Relaxed structures: CdSnPAs

Films of CdSnPAs with (11-20) faces were cut to different thicknesses. Each has the bulk's composition, and bare surfaces. Indices refer to the conventional cell of the ordered crystal (R3m). The in-plane lattice was held at the bulk's, and all atoms relaxed.

The (11-20) surface of CdSnPAs (R3m), 4.2 Å film, relaxed in PBEsol (VASP):
8
Lattice="7.2851 0.0001 0 -2.4649 6.9133 0 0 0 15.1188" pbc="T T F"
P 5.908 1.037 6.126
As 1.009 4.419 6.401
Sn 1.493 6.885 7.119
Cd 6.078 3.214 7.362
Cd 4.846 6.671 7.757
Sn 2.725 3.428 8
As 2.241 0.962 8.717
P 4.675 4.494 8.993

The (11-20) surface of CdSnPAs (R3m), 6.4 Å film, relaxed in PBEsol (VASP):
12
Lattice="7.2851 0.0001 0 -2.4649 6.9133 0 0 0 17.2376" pbc="T T F"
P 6.058 0.867 6.225
As 1.237 4.282 6.305
Cd -1.161 3.289 6.943
Sn 1.472 6.806 6.868
Cd 6.828 0.129 8.619
As 2.186 0.96 8.619
Sn 2.393 3.662 8.619
P 4.742 4.513 8.619
Cd -1.161 3.289 10.294
Sn 1.472 6.806 10.369
As 1.237 4.282 10.933
P 6.058 0.867 11.013

The (11-20) surface of CdSnPAs (R3m), 8.5 Å film, relaxed in PBEsol (VASP):
16
Lattice="7.2851 0.0001 0 -2.4649 6.9133 0 0 0 19.3565" pbc="T T F"
P 6.053 0.895 6.101
As 1.218 4.286 6.39
Sn 1.548 6.818 6.927
Cd 6.137 3.206 7.091
Cd 6.941 0.039 8.394
As 2.257 0.907 8.621
Sn 2.49 3.584 8.569
P 4.797 4.463 8.762
P 6.03 1.006 10.595
As 1.024 4.364 10.736
Sn 3.722 0.127 10.788
Cd 5.709 3.495 10.962
Cd 4.905 6.663 12.266
Sn 2.78 3.361 12.429
As 2.451 0.829 12.967
P 4.82 4.351 13.255
